Relaxed structures: NbCl3Br

In NbCl3Br, a fraction x of the Nb atoms was replaced by Ta. Every composition used one cell of 10 atoms with 2 of these sites, and the atoms and the lattice relaxed.

NbCl3Br (C2/m), relaxed in rev-vdW-DF2 (VASP):
{"group": "C2/m", "cell": {"a": 11.966, "b": 6.908, "c": 8.211, "beta": 131.44}, "sites": [["Br", "4i", 0.2278, 0, 0.1908], ["Cl", "4i", 0.1843, 0.5, 0.1562], ["Cl", "8j", 0.0292, 0.2428, 0.3079], ["Nb", "4g", 0, 0.2222, 0]]}

NbCl3Br (C2/m), relaxed in r2SCAN+D3(BJ) (VASP):
{"group": "C2/m", "cell": {"a": 12.049, "b": 6.906, "c": 8.182, "beta": 131.15}, "sites": [["Br", "4i", 0.2249, 0, 0.1924], ["Cl", "4i", 0.1818, 0.5, 0.1571], ["Cl", "8j", 0.0254, 0.2431, 0.3049], ["Nb", "4g", 0, 0.2216, 0]]}

NbCl3Br (C2/m), relaxed in LDA (SIESTA):
{"group": "C2/m", "cell": {"a": 11.298, "b": 6.756, "c": 7.907, "beta": 131.96}, "sites": [["Br", "4i", 0.2393, 0, 0.1949], ["Cl", "4i", 0.1946, 0.5, 0.1609], ["Cl", "8j", 0.0354, 0.2412, 0.3214], ["Nb", "4g", 0, 0.2229, 0]]}

TaNbCl6Br2 (C2), relaxed in rev-vdW-DF2 (VASP) (doubtful: two programs disagree under rev-vdW-DF2):
{"group": "C2", "cell": {"a": 11.998, "b": 6.892, "c": 8.223, "beta": 131.4}, "sites": [["Br", "4c", 0.2278, 0.003, 0.191], ["Cl", "4c", 0.0289, 0.242, 0.3074], ["Cl", "4c", 0.0289, 0.7564, 0.3071], ["Cl", "4c", 0.1833, 0.498, 0.1555], ["Nb", "2a", 0, 0.7789, 0], ["Ta", "2a", 0, 0.2223, 0]]}

TaNbCl6Br2 (C2), relaxed in r2SCAN+D3(BJ) (VASP) (doubtful: two programs disagree under rev-vdW-DF2):
{"group": "C2", "cell": {"a": 12.092, "b": 6.888, "c": 8.177, "beta": 131.01}, "sites": [["Br", "4c", 0.2243, 0.0035, 0.1931], ["Cl", "4c", 0.0241, 0.2421, 0.3038], ["Cl", "4c", 0.0242, 0.7559, 0.3038], ["Cl", "4c", 0.1803, 0.4977, 0.1567], ["Nb", "2a", 0, 0.7799, 0], ["Ta", "2a", 0, 0.2218, 0]]}

TaNbCl6Br2 (C2), relaxed in LDA (SIESTA):
{"group": "C2", "cell": {"a": 11.301, "b": 6.73, "c": 7.91, "beta": 131.94}, "sites": [["Br", "4c", 0.2394, 0.0028, 0.1945], ["Cl", "4c", 0.0357, 0.2411, 0.3201], ["Cl", "4c", 0.0359, 0.758, 0.3213], ["Cl", "4c", 0.1939, 0.4978, 0.1601], ["Nb", "2a", 0, 0.778, 0], ["Ta", "2a", 0, 0.2227, 0]]}

TaCl3Br (C2/m), relaxed in HSE06+D3 (VASP) (doubtful: two programs disagree under rev-vdW-DF2):
{"group": "C2/m", "cell": {"a": 12.526, "b": 6.858, "c": 8.334, "beta": 130.55}, "sites": [["Br", "4i", 0.2155, 0, 0.1918], ["Cl", "4i", 0.1714, 0.5, 0.1531], ["Cl", "8j", 0.0183, 0.2431, 0.2923], ["Ta", "4g", 0, 0.2195, 0]]}

TaCl3Br (C2/m), relaxed in rev-vdW-DF2 (VASP) (doubtful: two programs disagree under rev-vdW-DF2):
{"group": "C2/m", "cell": {"a": 12.036, "b": 6.864, "c": 8.226, "beta": 131.32}, "sites": [["Br", "4i", 0.2277, 0, 0.1914], ["Cl", "4i", 0.1823, 0.5, 0.155], ["Cl", "8j", 0.0285, 0.2429, 0.3067], ["Ta", "4g", 0, 0.2208, 0]]}

TaCl3Br (C2/m), relaxed in r2SCAN+D3(BJ) (VASP) (doubtful: two programs disagree under rev-vdW-DF2):
{"group": "C2/m", "cell": {"a": 12.135, "b": 6.857, "c": 8.18, "beta": 130.9}, "sites": [["Br", "4i", 0.224, 0, 0.1935], ["Cl", "4i", 0.1792, 0.5, 0.1561], ["Cl", "8j", 0.0235, 0.2432, 0.303], ["Ta", "4g", 0, 0.22, 0]]}

TaCl3Br (C2/m), relaxed in LDA (SIESTA) (doubtful: it relaxed to a cell whose proportions differ from the given one's by over 8%):
{"group": "C2/m", "cell": {"a": 11.311, "b": 6.699, "c": 7.919, "beta": 131.97}, "sites": [["Br", "4i", 0.2396, 0, 0.1938], ["Cl", "4i", 0.1934, 0.5, 0.1591], ["Cl", "8j", 0.0367, 0.242, 0.3203], ["Ta", "4g", 0, 0.2217, 0]]}
